Crystal record: Ti2SSe2Te (Cm)

Ti2SSe2Te was modelled from Hf2SSe2Te (Cm; itself made from HfSe2 by substitution) by replacing Hf by Ti.

We optimised the atoms and lattice with plane-wave PBE+D3(BJ) in GPAW, keeping the symmetry.

Computing times, on virtual CPUs of a shared server
Method | k-points | One run
PBE+D3(BJ) (GPAW) | 11×7×11 | 4.9 min on 8 CPUs
One run is the wall time to compute the 6-atom cell from scratch, at fixed geometry with those k-points, plus any analysis of its bands, orbitals and charges, which differs between methods.

The density of states is a broadened average over interpolated bands, and can be 20% or more from the value at the Fermi level itself. The formation energy's elemental references include the S8 molecule.

The crystal is monoclinic (Cm). Its primitive cell in JSON:
{"lattice_angstrom": [[0.0, 3.4649, 0.0], [-2.7134, 0.0, 5.443], [4.0161, -1.7324, 5.5111]], "species": ["S", "Se", "Se", "Te", "Ti", "Ti"], "fractional": [[0.3868, 0.9519, 0.7736], [0.1318, 0.5266, 0.2636], [0.6269, 0.0409, 0.2538], [0.8508, 0.4849, 0.7015], [0.0016, 0.9866, 0.0031], [0.5022, 0.5091, 0.0044]]}

Property | PBE+D3(BJ)
Formation energy (eV/atom) | −1.094
Volume per atom (Å³) | 21.26
Density of states at E_F (states/eV per atom) | 0.32

It has no band gap in PBE+D3(BJ), and the states at the Fermi level are mainly Ti d.